Relaxed structures: Tl6SiGeF14

Hydrostatic pressure was applied to Tl6SiGeF14. The atoms and the lattice relaxed at each pressure.

Tl6SiGeF14 (Cmmm), at 1.5 GPa, relaxed in r2SCAN (VASP):
{"group": "Cmmm", "cell": {"a": 10.983, "b": 11.01, "c": 5.869}, "sites": [["F", "4f", 0.25, 0.25, 0.5], ["F", "4g", 0.1642, 0.5, 0], ["F", "4i", 0, 0.1541, 0], ["F", "8n", 0, 0.3848, 0.2191], ["F", "8o", 0.1089, 0, 0.2053], ["Ge", "2b", 0, 0.5, 0], ["Si", "2a", 0, 0, 0], ["Tl", "4e", 0.25, 0.25, 0], ["Tl", "4h", 0.1981, 0.5, 0.5], ["Tl", "4j", 0, 0.1915, 0.5]]}

Tl6SiGeF14 (Cmmm), at 1.5 GPa, relaxed in PBEsol (VASP):
{"group": "Cmmm", "cell": {"a": 10.991, "b": 11.011, "c": 5.82}, "sites": [["F", "4f", 0.25, 0.25, 0.5], ["F", "4g", 0.1649, 0.5, 0], ["F", "4i", 0, 0.1549, 0], ["F", "8n", 0, 0.3846, 0.2222], ["F", "8o", 0.1091, 0, 0.2082], ["Ge", "2b", 0, 0.5, 0], ["Si", "2a", 0, 0, 0], ["Tl", "4e", 0.25, 0.25, 0], ["Tl", "4h", 0.1974, 0.5, 0.5], ["Tl", "4j", 0, 0.1911, 0.5]]}

Tl6SiGeF14 (Cmmm), at 3 GPa, relaxed in r2SCAN (VASP):
{"group": "Cmmm", "cell": {"a": 10.853, "b": 10.886, "c": 5.832}, "sites": [["F", "4f", 0.25, 0.25, 0.5], ["F", "4g", 0.1658, 0.5, 0], ["F", "4i", 0, 0.1556, 0], ["F", "8n", 0, 0.3836, 0.22], ["F", "8o", 0.11, 0, 0.2061], ["Ge", "2b", 0, 0.5, 0], ["Si", "2a", 0, 0, 0], ["Tl", "4e", 0.25, 0.25, 0], ["Tl", "4h", 0.1969, 0.5, 0.5], ["Tl", "4j", 0, 0.1903, 0.5]]}

Tl6SiGeF14 (Cmmm), at 3 GPa, relaxed in PBEsol (VASP):
{"group": "Cmmm", "cell": {"a": 10.852, "b": 10.873, "c": 5.784}, "sites": [["F", "4f", 0.25, 0.25, 0.5], ["F", "4g", 0.1666, 0.5, 0], ["F", "4i", 0, 0.1566, 0], ["F", "8n", 0, 0.3833, 0.223], ["F", "8o", 0.1104, 0, 0.209], ["Ge", "2b", 0, 0.5, 0], ["Si", "2a", 0, 0, 0], ["Tl", "4e", 0.25, 0.25, 0], ["Tl", "4h", 0.1961, 0.5, 0.5], ["Tl", "4j", 0, 0.1897, 0.5]]}

Tl6SiGeF14 (Cmmm), at 4.5 GPa, relaxed in r2SCAN (VASP):
{"group": "Cmmm", "cell": {"a": 10.747, "b": 10.782, "c": 5.796}, "sites": [["F", "4f", 0.25, 0.25, 0.5], ["F", "4g", 0.1671, 0.5, 0], ["F", "4i", 0, 0.1568, 0], ["F", "8n", 0, 0.3826, 0.2209], ["F", "8o", 0.111, 0, 0.2069], ["Ge", "2b", 0, 0.5, 0], ["Si", "2a", 0, 0, 0], ["Tl", "4e", 0.25, 0.25, 0], ["Tl", "4h", 0.1959, 0.5, 0.5], ["Tl", "4j", 0, 0.1892, 0.5]]}

Tl6SiGeF14 (Cmmm), at 4.5 GPa, relaxed in PBEsol (VASP):
{"group": "Cmmm", "cell": {"a": 10.735, "b": 10.764, "c": 5.75}, "sites": [["F", "4f", 0.25, 0.25, 0.5], ["F", "4g", 0.168, 0.5, 0], ["F", "4i", 0, 0.1579, 0], ["F", "8n", 0, 0.3822, 0.2238], ["F", "8o", 0.1115, 0, 0.2097], ["Ge", "2b", 0, 0.5, 0], ["Si", "2a", 0, 0, 0], ["Tl", "4e", 0.25, 0.25, 0], ["Tl", "4h", 0.1949, 0.5, 0.5], ["Tl", "4j", 0, 0.1885, 0.5]]}

Tl6SiGeF14 (Cmmm), at 6 GPa, relaxed in r2SCAN (VASP):
{"group": "Cmmm", "cell": {"a": 10.657, "b": 10.694, "c": 5.761}, "sites": [["F", "4f", 0.25, 0.25, 0.5], ["F", "4g", 0.1682, 0.5, 0], ["F", "4i", 0, 0.1579, 0], ["F", "8n", 0, 0.3817, 0.2217], ["F", "8o", 0.1118, 0, 0.2076], ["Ge", "2b", 0, 0.5, 0], ["Si", "2a", 0, 0, 0], ["Tl", "4e", 0.25, 0.25, 0], ["Tl", "4h", 0.1949, 0.5, 0.5], ["Tl", "4j", 0, 0.1882, 0.5]]}

Tl6SiGeF14 (Cmmm), at 6 GPa, relaxed in PBEsol (VASP):
{"group": "Cmmm", "cell": {"a": 10.636, "b": 10.67, "c": 5.719}, "sites": [["F", "4f", 0.25, 0.25, 0.5], ["F", "4g", 0.1692, 0.5, 0], ["F", "4i", 0, 0.159, 0], ["F", "8n", 0, 0.3812, 0.2245], ["F", "8o", 0.1124, 0, 0.2103], ["Ge", "2b", 0, 0.5, 0], ["Si", "2a", 0, 0, 0], ["Tl", "4e", 0.25, 0.25, 0], ["Tl", "4h", 0.1939, 0.5, 0.5], ["Tl", "4j", 0, 0.1874, 0.5]]}
